Relaxed structures: ZrNiCuSi2

A uniaxial stress strained ZrNiCuSi2 along [100]. Positive strain is tensile. The atoms and the rest of the lattice relaxed, so that the only stress is the imposed one.

ZrNiCuSi2 (I-4m2), relaxed in SOGGA (VASP):
{"group": "I-4m2", "cell": {"a": 3.706, "c": 9.897}, "sites": [["Cu", "2c", 0, 0.5, 0.25], ["Ni", "2d", 0, 0.5, 0.75], ["Si", "4e", 0, 0, 0.384], ["Zr", "2a", 0, 0, 0]]}

ZrNiCuSi2 (I-4m2), relaxed in HISS (our DFT code):
{"group": "I-4m2", "cell": {"a": 3.731, "c": 9.851}, "sites": [["Cu", "2c", 0, 0.5, 0.25], ["Ni", "2d", 0, 0.5, 0.75], ["Si", "4e", 0, 0, 0.3836], ["Zr", "2a", 0, 0, 0]]}

ZrNiCuSi2 (I-4m2), -2.4% uniaxial strain along [100], relaxed in r2SCAN (our DFT code):
{"group": "Imm2", "cell": {"a": 3.65, "b": 3.762, "c": 9.995}, "sites": [["Cu", "2b", 0, 0.5, 0.747], ["Ni", "2b", 0, 0.5, 0.2526], ["Si", "2a", 0, 0, 0.3845], ["Si", "2a", 0, 0, 0.6158], ["Zr", "2a", 0, 0, 0.0001]]}

ZrNiCuSi2 (I-4m2), -2.4% uniaxial strain along [100], relaxed in PBEsol (our DFT code):
{"group": "Imm2", "cell": {"a": 3.629, "b": 3.742, "c": 9.982}, "sites": [["Cu", "2b", 0, 0.5, 0.7468], ["Ni", "2b", 0, 0.5, 0.2527], ["Si", "2a", 0, 0, 0.3848], ["Si", "2a", 0, 0, 0.6155], ["Zr", "2a", 0, 0, 0.0002]]}

ZrNiCuSi2 (I-4m2), -2.4% uniaxial strain along [100], relaxed in SOGGA (VASP):
{"group": "Imm2", "cell": {"a": 3.617, "b": 3.731, "c": 9.981}, "sites": [["Cu", "2b", 0, 0.5, 0.7468], ["Ni", "2b", 0, 0.5, 0.2528], ["Si", "2a", 0, 0, 0.385], ["Si", "2a", 0, 0, 0.6152], ["Zr", "2a", 0, 0, 0.0001]]}

ZrNiCuSi2 (I-4m2), -2.4% uniaxial strain along [100], relaxed in HSE06 (our DFT code):
{"group": "Imm2", "cell": {"a": 3.65, "b": 3.762, "c": 9.993}, "sites": [["Cu", "2b", 0, 0.5, 0.7468], ["Ni", "2b", 0, 0.5, 0.2527], ["Si", "2a", 0, 0, 0.3849], ["Si", "2a", 0, 0, 0.6155], ["Zr", "2a", 0, 0, 0.0001]]}

ZrNiCuSi2 (I-4m2), -2.4% uniaxial strain along [100], relaxed in HISS (our DFT code):
{"group": "Imm2", "cell": {"a": 3.641, "b": 3.753, "c": 9.931}, "sites": [["Cu", "2b", 0, 0.5, 0.7468], ["Ni", "2b", 0, 0.5, 0.2527], ["Si", "2a", 0, 0, 0.3847], ["Si", "2a", 0, 0, 0.6157], ["Zr", "2a", 0, 0, 0.0001]]}

ZrNiCuSi2 (I-4m2), -2.4% uniaxial strain along [100], relaxed in LDA (CP2K):
{"group": "Imm2", "cell": {"a": 3.602, "b": 3.714, "c": 9.868}, "sites": [["Cu", "2b", 0, 0.5, 0.7468], ["Ni", "2b", 0, 0.5, 0.2527], ["Si", "2a", 0, 0, 0.3847], ["Si", "2a", 0, 0, 0.6156], ["Zr", "2a", 0, 0, 0.0001]]}

ZrNiCuSi2 (I-4m2), -1.2% uniaxial strain along [100], relaxed in r2SCAN (our DFT code):
{"group": "Imm2", "cell": {"a": 3.695, "b": 3.75, "c": 9.952}, "sites": [["Cu", "2b", 0, 0.5, 0.7485], ["Ni", "2b", 0, 0.5, 0.2513], ["Si", "2a", 0, 0, 0.384], ["Si", "2a", 0, 0, 0.6162], ["Zr", "2a", 0, 0, 0.0001]]}

ZrNiCuSi2 (I-4m2), -1.2% uniaxial strain along [100], relaxed in PBEsol (our DFT code):
{"group": "Imm2", "cell": {"a": 3.673, "b": 3.73, "c": 9.939}, "sites": [["Cu", "2b", 0, 0.5, 0.7484], ["Ni", "2b", 0, 0.5, 0.2514], ["Si", "2a", 0, 0, 0.3843], ["Si", "2a", 0, 0, 0.6159], ["Zr", "2a", 0, 0, 0.0001]]}

ZrNiCuSi2 (I-4m2), -1.2% uniaxial strain along [100], relaxed in SOGGA (VASP):
{"group": "Imm2", "cell": {"a": 3.661, "b": 3.718, "c": 9.938}, "sites": [["Cu", "2b", 0, 0.5, 0.7484], ["Ni", "2b", 0, 0.5, 0.2514], ["Si", "2a", 0, 0, 0.3845], ["Si", "2a", 0, 0, 0.6156], ["Zr", "2a", 0, 0, 0.0001]]}

ZrNiCuSi2 (I-4m2), -1.2% uniaxial strain along [100], relaxed in HSE06 (our DFT code):
{"group": "Imm2", "cell": {"a": 3.695, "b": 3.751, "c": 9.951}, "sites": [["Cu", "2b", 0, 0.5, 0.7484], ["Ni", "2b", 0, 0.5, 0.2513], ["Si", "2a", 0, 0, 0.3843], ["Si", "2a", 0, 0, 0.6159], ["Zr", "2a", 0, 0, 0]]}

ZrNiCuSi2 (I-4m2), -1.2% uniaxial strain along [100], relaxed in HISS (our DFT code):
{"group": "Imm2", "cell": {"a": 3.686, "b": 3.742, "c": 9.89}, "sites": [["Cu", "2b", 0, 0.5, 0.7484], ["Ni", "2b", 0, 0.5, 0.2513], ["Si", "2a", 0, 0, 0.3841], ["Si", "2a", 0, 0, 0.6161], ["Zr", "2a", 0, 0, 0]]}

ZrNiCuSi2 (I-4m2), -1.2% uniaxial strain along [100], relaxed in LDA (CP2K):
{"group": "Imm2", "cell": {"a": 3.646, "b": 3.702, "c": 9.825}, "sites": [["Cu", "2b", 0, 0.5, 0.7484], ["Ni", "2b", 0, 0.5, 0.2513], ["Si", "2a", 0, 0, 0.3841], ["Si", "2a", 0, 0, 0.616], ["Zr", "2a", 0, 0, 0.0001]]}

ZrNiCuSi2 (I-4m2), +1.2% uniaxial strain along [100], relaxed in r2SCAN (our DFT code):
{"group": "Imm2", "cell": {"a": 3.729, "b": 3.784, "c": 9.874}, "sites": [["Cu", "2b", 0, 0.5, 0.7485], ["Ni", "2b", 0, 0.5, 0.2513], ["Si", "2a", 0, 0, 0.3831], ["Si", "2a", 0, 0, 0.6171], ["Zr", "2a", 0, 0, 0]]}

ZrNiCuSi2 (I-4m2), +1.2% uniaxial strain along [100], relaxed in PBEsol (our DFT code):
{"group": "Imm2", "cell": {"a": 3.707, "b": 3.762, "c": 9.859}, "sites": [["Cu", "2b", 0, 0.5, 0.7485], ["Ni", "2b", 0, 0.5, 0.2513], ["Si", "2a", 0, 0, 0.3833], ["Si", "2a", 0, 0, 0.6168], ["Zr", "2a", 0, 0, 0.0001]]}

ZrNiCuSi2 (I-4m2), +1.2% uniaxial strain along [100], relaxed in SOGGA (VASP):
{"group": "Imm2", "cell": {"a": 3.694, "b": 3.75, "c": 9.859}, "sites": [["Cu", "2b", 0, 0.5, 0.7485], ["Ni", "2b", 0, 0.5, 0.2513], ["Si", "2a", 0, 0, 0.3836], ["Si", "2a", 0, 0, 0.6166], ["Zr", "2a", 0, 0, 0.0001]]}

ZrNiCuSi2 (I-4m2), +1.2% uniaxial strain along [100], relaxed in HSE06 (our DFT code):
{"group": "Imm2", "cell": {"a": 3.729, "b": 3.785, "c": 9.874}, "sites": [["Cu", "2b", 0, 0.5, 0.7485], ["Ni", "2b", 0, 0.5, 0.2513], ["Si", "2a", 0, 0, 0.3834], ["Si", "2a", 0, 0, 0.6168], ["Zr", "2a", 0, 0, 0]]}

ZrNiCuSi2 (I-4m2), +1.2% uniaxial strain along [100], relaxed in HISS (our DFT code):
{"group": "Imm2", "cell": {"a": 3.72, "b": 3.776, "c": 9.814}, "sites": [["Cu", "2b", 0, 0.5, 0.7485], ["Ni", "2b", 0, 0.5, 0.2513], ["Si", "2a", 0, 0, 0.3832], ["Si", "2a", 0, 0, 0.617], ["Zr", "2a", 0, 0, 0]]}

ZrNiCuSi2 (I-4m2), +1.2% uniaxial strain along [100], relaxed in LDA (CP2K):
{"group": "Imm2", "cell": {"a": 3.679, "b": 3.735, "c": 9.746}, "sites": [["Cu", "2b", 0, 0.5, 0.7485], ["Ni", "2b", 0, 0.5, 0.2513], ["Si", "2a", 0, 0, 0.3832], ["Si", "2a", 0, 0, 0.617], ["Zr", "2a", 0, 0, 0.0001]]}

ZrNiCuSi2 (I-4m2), +2.4% uniaxial strain along [100], relaxed in r2SCAN (our DFT code):
{"group": "Imm2", "cell": {"a": 3.719, "b": 3.829, "c": 9.837}, "sites": [["Cu", "2b", 0, 0.5, 0.7471], ["Ni", "2b", 0, 0.5, 0.2525], ["Si", "2a", 0, 0, 0.3827], ["Si", "2a", 0, 0, 0.6177], ["Zr", "2a", 0, 0, 0]]}

ZrNiCuSi2 (I-4m2), +2.4% uniaxial strain along [100], relaxed in PBEsol (our DFT code):
{"group": "Imm2", "cell": {"a": 3.696, "b": 3.807, "c": 9.822}, "sites": [["Cu", "2b", 0, 0.5, 0.747], ["Ni", "2b", 0, 0.5, 0.2526], ["Si", "2a", 0, 0, 0.3829], ["Si", "2a", 0, 0, 0.6174], ["Zr", "2a", 0, 0, 0.0001]]}

ZrNiCuSi2 (I-4m2), +2.4% uniaxial strain along [100], relaxed in SOGGA (VASP):
{"group": "Imm2", "cell": {"a": 3.683, "b": 3.795, "c": 9.823}, "sites": [["Cu", "2b", 0, 0.5, 0.7469], ["Ni", "2b", 0, 0.5, 0.2526], ["Si", "2a", 0, 0, 0.3832], ["Si", "2a", 0, 0, 0.6171], ["Zr", "2a", 0, 0, 0.0001]]}

ZrNiCuSi2 (I-4m2), +2.4% uniaxial strain along [100], relaxed in HSE06 (our DFT code):
{"group": "Imm2", "cell": {"a": 3.719, "b": 3.83, "c": 9.838}, "sites": [["Cu", "2b", 0, 0.5, 0.747], ["Ni", "2b", 0, 0.5, 0.2526], ["Si", "2a", 0, 0, 0.3831], ["Si", "2a", 0, 0, 0.6174], ["Zr", "2a", 0, 0, 0]]}

ZrNiCuSi2 (I-4m2), +2.4% uniaxial strain along [100], relaxed in HISS (our DFT code):
{"group": "Imm2", "cell": {"a": 3.71, "b": 3.82, "c": 9.779}, "sites": [["Cu", "2b", 0, 0.5, 0.747], ["Ni", "2b", 0, 0.5, 0.2526], ["Si", "2a", 0, 0, 0.3829], ["Si", "2a", 0, 0, 0.6176], ["Zr", "2a", 0, 0, 0.9999]]}

ZrNiCuSi2 (I-4m2), +2.4% uniaxial strain along [100], relaxed in LDA (CP2K):
{"group": "Imm2", "cell": {"a": 3.669, "b": 3.779, "c": 9.708}, "sites": [["Cu", "2b", 0, 0.5, 0.747], ["Ni", "2b", 0, 0.5, 0.2526], ["Si", "2a", 0, 0, 0.3828], ["Si", "2a", 0, 0, 0.6176], ["Zr", "2a", 0, 0, 0.0001]]}

ZrNiCuSi2 (I-4m2), +2.4% uniaxial strain along [100], other dimensions held, relaxed in r2SCAN (our DFT code):
{"group": "Imm2", "cell": {"a": 3.74, "b": 3.829, "c": 9.911}, "sites": [["Cu", "2b", 0, 0.5, 0.7477], ["Ni", "2b", 0, 0.5, 0.252], ["Si", "2a", 0, 0, 0.3828], ["Si", "2a", 0, 0, 0.6175], ["Zr", "2a", 0, 0, 0]]}

ZrNiCuSi2 (I-4m2), +2.4% uniaxial strain along [100], other dimensions held, relaxed in PBEsol (our DFT code):
{"group": "Imm2", "cell": {"a": 3.718, "b": 3.807, "c": 9.897}, "sites": [["Cu", "2b", 0, 0.5, 0.7476], ["Ni", "2b", 0, 0.5, 0.2521], ["Si", "2a", 0, 0, 0.383], ["Si", "2a", 0, 0, 0.6172], ["Zr", "2a", 0, 0, 0.0001]]}

ZrNiCuSi2 (I-4m2), +2.4% uniaxial strain along [100], other dimensions held, relaxed in SOGGA (VASP):
{"group": "Imm2", "cell": {"a": 3.706, "b": 3.795, "c": 9.897}, "sites": [["Cu", "2b", 0, 0.5, 0.7476], ["Ni", "2b", 0, 0.5, 0.2521], ["Si", "2a", 0, 0, 0.3833], ["Si", "2a", 0, 0, 0.6169], ["Zr", "2a", 0, 0, 0.0001]]}

ZrNiCuSi2 (I-4m2), +2.4% uniaxial strain along [100], other dimensions held, relaxed in HSE06 (our DFT code):
{"group": "Imm2", "cell": {"a": 3.74, "b": 3.83, "c": 9.91}, "sites": [["Cu", "2b", 0, 0.5, 0.7476], ["Ni", "2b", 0, 0.5, 0.2521], ["Si", "2a", 0, 0, 0.3832], ["Si", "2a", 0, 0, 0.6172], ["Zr", "2a", 0, 0, 0]]}

ZrNiCuSi2 (I-4m2), +2.4% uniaxial strain along [100], other dimensions held, relaxed in HISS (our DFT code):
{"group": "Imm2", "cell": {"a": 3.731, "b": 3.82, "c": 9.851}, "sites": [["Cu", "2b", 0, 0.5, 0.7475], ["Ni", "2b", 0, 0.5, 0.2521], ["Si", "2a", 0, 0, 0.3831], ["Si", "2a", 0, 0, 0.6173], ["Zr", "2a", 0, 0, 0.9999]]}

ZrNiCuSi2 (I-4m2), +2.4% uniaxial strain along [100], other dimensions held, relaxed in LDA (CP2K):
{"group": "Imm2", "cell": {"a": 3.69, "b": 3.779, "c": 9.784}, "sites": [["Cu", "2b", 0, 0.5, 0.7476], ["Ni", "2b", 0, 0.5, 0.2521], ["Si", "2a", 0, 0, 0.3829], ["Si", "2a", 0, 0, 0.6174], ["Zr", "2a", 0, 0, 0.0001]]}
